Relaxed structures: PtNi3

In PtNi3, one Ni atom in 24 was replaced by V or Ir. All runs used one cell of 32 atoms, in which the atoms and the lattice relaxed.

V substituting for Ni in PtNi3 (Pm-3m), 1 in 24, spin-polarized, relaxed in r2SCAN (VASP) (doubtful):
{"group": "P4/mmm", "cell": {"a": 7.251, "c": 7.273}, "sites": [["Ni", "1b", 0, 0, 0.5], ["Ni", "1c", 0.5, 0.5, 0], ["Ni", "1d", 0.5, 0.5, 0.5], ["Ni", "2e", 0, 0.5, 0.5], ["Ni", "2f", 0, 0.5, 0], ["Ni", "8s", 0, 0.2491, 0.2517], ["Ni", "8t", 0.2503, 0.5, 0.2495], ["Pt", "4j", 0.249, 0.249, 0], ["Pt", "4k", 0.2505, 0.2505, 0.5], ["V", "1a", 0, 0, 0]]}

V substituting for Ni in PtNi3 (Pm-3m), 1 in 24, spin-polarized, relaxed in PBEsol (VASP):
{"group": "P4/mmm", "cell": {"a": 7.2, "c": 7.213}, "sites": [["Ni", "1b", 0, 0, 0.5], ["Ni", "1c", 0.5, 0.5, 0], ["Ni", "1d", 0.5, 0.5, 0.5], ["Ni", "2e", 0, 0.5, 0.5], ["Ni", "2f", 0, 0.5, 0], ["Ni", "8s", 0, 0.2483, 0.2509], ["Ni", "8t", 0.2502, 0.5, 0.2495], ["Pt", "4j", 0.249, 0.249, 0], ["Pt", "4k", 0.2503, 0.2503, 0.5], ["V", "1a", 0, 0, 0]]}

Ir substituting for Ni in PtNi3 (Pm-3m), 1 in 24, spin-polarized, relaxed in r2SCAN (VASP):
{"group": "P4/mmm", "cell": {"a": 7.3, "c": 7.231}, "sites": [["Ir", "1a", 0, 0, 0], ["Ni", "1b", 0, 0, 0.5], ["Ni", "1c", 0.5, 0.5, 0], ["Ni", "1d", 0.5, 0.5, 0.5], ["Ni", "2e", 0, 0.5, 0.5], ["Ni", "2f", 0, 0.5, 0], ["Ni", "8s", 0, 0.252, 0.2498], ["Ni", "8t", 0.251, 0.5, 0.2517], ["Pt", "4j", 0.2549, 0.2549, 0], ["Pt", "4k", 0.2494, 0.2494, 0.5]]}

Ir substituting for Ni in PtNi3 (Pm-3m), 1 in 24, spin-polarized, relaxed in PBEsol (VASP):
{"group": "P4/mmm", "cell": {"a": 7.243, "c": 7.189}, "sites": [["Ir", "1a", 0, 0, 0], ["Ni", "1b", 0, 0, 0.5], ["Ni", "1c", 0.5, 0.5, 0], ["Ni", "1d", 0.5, 0.5, 0.5], ["Ni", "2e", 0, 0.5, 0.5], ["Ni", "2f", 0, 0.5, 0], ["Ni", "8s", 0, 0.2511, 0.2504], ["Ni", "8t", 0.2507, 0.5, 0.2517], ["Pt", "4j", 0.2544, 0.2544, 0], ["Pt", "4k", 0.2499, 0.2499, 0.5]]}
